Relaxed structures: ZnS

In ZnS, every Zn atom was replaced by Mg or Cd. Each began in the structure of ZnS, and the atoms and the lattice relaxed within its symmetry.

ZnS (P63mc), relaxed in PBEsol+D3 (GPAW):
{"group": "P6_3mc", "cell": {"a": 3.753, "c": 12.282}, "sites": [["S", "2a", 0, 0, 0.1873], ["S", "2b", "1/3", "2/3", 0.4376], ["Zn", "2a", 0, 0, 0.0001], ["Zn", "2b", "1/3", "2/3", 0.2501]]}

ZnS (P63mc), relaxed in vdW-DF-C09 (SIESTA):
{"group": "P6_3mc", "cell": {"a": 3.82, "c": 12.511}, "sites": [["S", "2a", 0, 0, 0.1872], ["S", "2b", "1/3", "2/3", 0.4376], ["Zn", "2a", 0, 0, 0.0001], ["Zn", "2b", "1/3", "2/3", 0.2501]]}

CdS (P63mc), relaxed in PBEsol+D3 (GPAW):
{"group": "P6_3mc", "cell": {"a": 4.083, "c": 13.283}, "sites": [["Cd", "2a", 0, 0, 0.4995], ["Cd", "2b", "1/3", "2/3", 0.2498], ["S", "2a", 0, 0, 0.1878], ["S", "2b", "1/3", "2/3", 0.4379]]}
